Relaxed structures: Cd4Zn2S5Te

One point defect at a time was put into Cd4Zn2S5Te: S vacancy (site 2 of 5); Zn vacancy (next to 4 S); Cd-on-Zn antisite (next to 4 S). The perfect cell has 36 atoms. Its lattice was held, and the atoms relaxed.

Cd4Zn2S5Te (P3m1), relaxed in r2SCAN:
{"group": "P3m1", "cell": {"a": 4.128, "c": 20.238}, "sites": [["Cd", "1a", 0, 0, 0.503], ["Cd", "1a", 0, 0, 0.9876], ["Cd", "1b", "1/3", "2/3", 0.672], ["Cd", "1c", "2/3", "1/3", 0.3341], ["S", "1a", 0, 0, 0.6283], ["S", "1b", "1/3", "2/3", 0.2911], ["S", "1b", "1/3", "2/3", 0.7978], ["S", "1c", "2/3", "1/3", 0.4595], ["S", "1c", "2/3", "1/3", 0.9441], ["Te", "1a", 0, 0, 0.1268], ["Zn", "1b", "1/3", "2/3", 0.1767], ["Zn", "1c", "2/3", "1/3", 0.8292]]}

Cd4Zn2S5Te (P3m1), relaxed in PBEsol:
{"group": "P3m1", "cell": {"a": 4.092, "c": 20.066}, "sites": [["Cd", "1a", 0, 0, 0.503], ["Cd", "1a", 0, 0, 0.9875], ["Cd", "1b", "1/3", "2/3", 0.6718], ["Cd", "1c", "2/3", "1/3", 0.3343], ["S", "1a", 0, 0, 0.6283], ["S", "1b", "1/3", "2/3", 0.2915], ["S", "1b", "1/3", "2/3", 0.7976], ["S", "1c", "2/3", "1/3", 0.4597], ["S", "1c", "2/3", "1/3", 0.9441], ["Te", "1a", 0, 0, 0.1265], ["Zn", "1b", "1/3", "2/3", 0.1768], ["Zn", "1c", "2/3", "1/3", 0.8287]]}

Cd4Zn2S5Te (P3m1), relaxed in r2SCAN+rVV10:
{"group": "P3m1", "cell": {"a": 4.108, "c": 20.151}, "sites": [["Cd", "1a", 0, 0, 0.503], ["Cd", "1a", 0, 0, 0.9876], ["Cd", "1b", "1/3", "2/3", 0.6721], ["Cd", "1c", "2/3", "1/3", 0.3341], ["S", "1a", 0, 0, 0.6284], ["S", "1b", "1/3", "2/3", 0.2912], ["S", "1b", "1/3", "2/3", 0.7979], ["S", "1c", "2/3", "1/3", 0.4595], ["S", "1c", "2/3", "1/3", 0.944], ["Te", "1a", 0, 0, 0.1266], ["Zn", "1b", "1/3", "2/3", 0.1767], ["Zn", "1c", "2/3", "1/3", 0.8289]]}

A neutral S vacancy (site 2 of 5) in Cd4Zn2S5Te (P3m1), 36-atom cell, relaxed in r2SCAN:
{"group": "P31m", "cell": {"a": 7.15, "c": 20.238}, "sites": [["Cd", "1a", 0, 0, 0.6339], ["Cd", "2b", "1/3", "2/3", 0.6667], ["Cd", "3c", 0, 0.3366, 0.3336], ["Cd", "3c", 0, 0.6664, 0.0103], ["Cd", "3c", 0, 0.704, 0.507], ["S", "1a", 0, 0, 0.0565], ["S", "2b", "1/3", "2/3", 0.0565], ["S", "2b", "1/3", "2/3", 0.5399], ["S", "3c", 0, 0.3172, 0.7016], ["S", "3c", 0, 0.3344, 0.2065], ["S", "3c", 0, 0.6724, 0.3799], ["Te", "3c", 0, 0.6619, 0.8692], ["Zn", "1a", 0, 0, 0.1727], ["Zn", "2b", "1/3", "2/3", 0.1723], ["Zn", "3c", 0, 0.3251, 0.817]]}

A neutral S vacancy (site 2 of 5) in Cd4Zn2S5Te (P3m1), 36-atom cell, relaxed in PBEsol:
{"group": "P31m", "cell": {"a": 7.088, "c": 20.066}, "sites": [["Cd", "1a", 0, 0, 0.6332], ["Cd", "2b", "1/3", "2/3", 0.6661], ["Cd", "3c", 0, 0.3366, 0.334], ["Cd", "3c", 0, 0.6664, 0.0103], ["Cd", "3c", 0, 0.706, 0.5073], ["S", "1a", 0, 0, 0.0565], ["S", "2b", "1/3", "2/3", 0.0564], ["S", "2b", "1/3", "2/3", 0.5395], ["S", "3c", 0, 0.3167, 0.7009], ["S", "3c", 0, 0.3344, 0.2069], ["S", "3c", 0, 0.6724, 0.3803], ["Te", "3c", 0, 0.6613, 0.8694], ["Zn", "1a", 0, 0, 0.1732], ["Zn", "2b", "1/3", "2/3", 0.1728], ["Zn", "3c", 0, 0.3246, 0.8166]]}

A neutral S vacancy (site 2 of 5) in Cd4Zn2S5Te (P3m1), 36-atom cell, relaxed in r2SCAN+rVV10:
{"group": "P31m", "cell": {"a": 7.115, "c": 20.151}, "sites": [["Cd", "1a", 0, 0, 0.6328], ["Cd", "2b", "1/3", "2/3", 0.6662], ["Cd", "3c", 0, 0.3369, 0.334], ["Cd", "3c", 0, 0.6665, 0.0101], ["Cd", "3c", 0, 0.7083, 0.5076], ["S", "1a", 0, 0, 0.0567], ["S", "2b", "1/3", "2/3", 0.0566], ["S", "2b", "1/3", "2/3", 0.5394], ["S", "3c", 0, 0.3159, 0.701], ["S", "3c", 0, 0.3344, 0.2067], ["S", "3c", 0, 0.6726, 0.3806], ["Te", "3c", 0, 0.6615, 0.8691], ["Zn", "1a", 0, 0, 0.1732], ["Zn", "2b", "1/3", "2/3", 0.1727], ["Zn", "3c", 0, 0.3246, 0.8166]]}

A neutral Zn vacancy (next to 4 S) in Cd4Zn2S5Te (P3m1), 36-atom cell, spin-polarized, relaxed in r2SCAN:
{"group": "P31m", "cell": {"a": 7.15, "c": 20.238}, "sites": [["Cd", "1a", 0, 0, 0.6653], ["Cd", "2b", "1/3", "2/3", 0.6638], ["Cd", "3c", 0, 0.3347, 0.325], ["Cd", "3c", 0, 0.6681, 0.495], ["Cd", "3c", 0, 0.6834, 0.0199], ["S", "1a", 0, 0, 0.0687], ["S", "1a", 0, 0, 0.541], ["S", "2b", "1/3", "2/3", 0.0513], ["S", "2b", "1/3", "2/3", 0.5395], ["S", "3c", 0, 0.3342, 0.7086], ["S", "3c", 0, 0.3884, 0.2031], ["S", "3c", 0, 0.6703, 0.3709], ["Te", "3c", 0, 0.6678, 0.8755], ["Zn", "2b", "1/3", "2/3", 0.1671], ["Zn", "3c", 0, 0.3338, 0.8221]]}

A neutral Zn vacancy (next to 4 S) in Cd4Zn2S5Te (P3m1), 36-atom cell, spin-polarized, relaxed in PBEsol:
{"group": "P31m", "cell": {"a": 7.088, "c": 20.066}, "sites": [["Cd", "1a", 0, 0, 0.6646], ["Cd", "2b", "1/3", "2/3", 0.6634], ["Cd", "3c", 0, 0.3345, 0.3234], ["Cd", "3c", 0, 0.6678, 0.4941], ["Cd", "3c", 0, 0.6827, 0.0212], ["S", "1a", 0, 0, 0.0703], ["S", "1a", 0, 0, 0.5403], ["S", "2b", "1/3", "2/3", 0.0527], ["S", "2b", "1/3", "2/3", 0.5391], ["S", "3c", 0, 0.3342, 0.7085], ["S", "3c", 0, 0.3723, 0.2011], ["S", "3c", 0, 0.6697, 0.37], ["Te", "3c", 0, 0.6678, 0.8768], ["Zn", "2b", "1/3", "2/3", 0.1704], ["Zn", "3c", 0, 0.3338, 0.8224]]}

A neutral Zn vacancy (next to 4 S) in Cd4Zn2S5Te (P3m1), 36-atom cell, spin-polarized, relaxed in r2SCAN+rVV10:
{"group": "P31m", "cell": {"a": 7.115, "c": 20.151}, "sites": [["Cd", "1a", 0, 0, 0.6653], ["Cd", "2b", "1/3", "2/3", 0.6638], ["Cd", "3c", 0, 0.3338, 0.3239], ["Cd", "3c", 0, 0.6681, 0.4945], ["Cd", "3c", 0, 0.6858, 0.0207], ["S", "1a", 0, 0, 0.0724], ["S", "1a", 0, 0, 0.5409], ["S", "2b", "1/3", "2/3", 0.0509], ["S", "2b", "1/3", "2/3", 0.5394], ["S", "3c", 0, 0.3344, 0.709], ["S", "3c", 0, 0.3818, 0.2017], ["S", "3c", 0, 0.6694, 0.3703], ["Te", "3c", 0, 0.6682, 0.8764], ["Zn", "2b", "1/3", "2/3", 0.1671], ["Zn", "3c", 0, 0.334, 0.8226]]}

A neutral Cd-on-Zn antisite (next to 4 S) in Cd4Zn2S5Te (P3m1), 36-atom cell, relaxed in r2SCAN:
{"group": "P31m", "cell": {"a": 7.15, "c": 20.238}, "sites": [["Cd", "1a", 0, 0, 0.1732], ["Cd", "1a", 0, 0, 0.6662], ["Cd", "2b", "1/3", "2/3", 0.6658], ["Cd", "3c", 0, 0.3376, 0.3302], ["Cd", "3c", 0, 0.6628, 0.0105], ["Cd", "3c", 0, 0.6674, 0.4981], ["S", "1a", 0, 0, 0.0486], ["S", "1a", 0, 0, 0.5412], ["S", "2b", "1/3", "2/3", 0.0556], ["S", "2b", "1/3", "2/3", 0.5405], ["S", "3c", 0, 0.3334, 0.708], ["S", "3c", 0, 0.3543, 0.2048], ["S", "3c", 0, 0.6703, 0.373], ["Te", "3c", 0, 0.666, 0.8716], ["Zn", "2b", "1/3", "2/3", 0.1709], ["Zn", "3c", 0, 0.3332, 0.8223]]}

A neutral Cd-on-Zn antisite (next to 4 S) in Cd4Zn2S5Te (P3m1), 36-atom cell, relaxed in PBEsol:
{"group": "P31m", "cell": {"a": 7.088, "c": 20.066}, "sites": [["Cd", "1a", 0, 0, 0.1733], ["Cd", "1a", 0, 0, 0.6659], ["Cd", "2b", "1/3", "2/3", 0.6655], ["Cd", "3c", 0, 0.3373, 0.3303], ["Cd", "3c", 0, 0.6628, 0.0106], ["Cd", "3c", 0, 0.6673, 0.498], ["S", "1a", 0, 0, 0.0486], ["S", "1a", 0, 0, 0.5409], ["S", "2b", "1/3", "2/3", 0.0556], ["S", "2b", "1/3", "2/3", 0.5403], ["S", "3c", 0, 0.3334, 0.7077], ["S", "3c", 0, 0.3535, 0.2049], ["S", "3c", 0, 0.6701, 0.3729], ["Te", "3c", 0, 0.666, 0.8719], ["Zn", "2b", "1/3", "2/3", 0.1712], ["Zn", "3c", 0, 0.3331, 0.8222]]}

A neutral Cd-on-Zn antisite (next to 4 S) in Cd4Zn2S5Te (P3m1), 36-atom cell, relaxed in r2SCAN+rVV10:
{"group": "P31m", "cell": {"a": 7.115, "c": 20.151}, "sites": [["Cd", "1a", 0, 0, 0.1736], ["Cd", "1a", 0, 0, 0.6662], ["Cd", "2b", "1/3", "2/3", 0.6657], ["Cd", "3c", 0, 0.3377, 0.3301], ["Cd", "3c", 0, 0.6628, 0.0104], ["Cd", "3c", 0, 0.6674, 0.498], ["S", "1a", 0, 0, 0.0488], ["S", "1a", 0, 0, 0.5412], ["S", "2b", "1/3", "2/3", 0.0557], ["S", "2b", "1/3", "2/3", 0.5405], ["S", "3c", 0, 0.3335, 0.708], ["S", "3c", 0, 0.3545, 0.2047], ["S", "3c", 0, 0.6704, 0.3729], ["Te", "3c", 0, 0.6661, 0.8717], ["Zn", "2b", "1/3", "2/3", 0.171], ["Zn", "3c", 0, 0.3332, 0.8223]]}
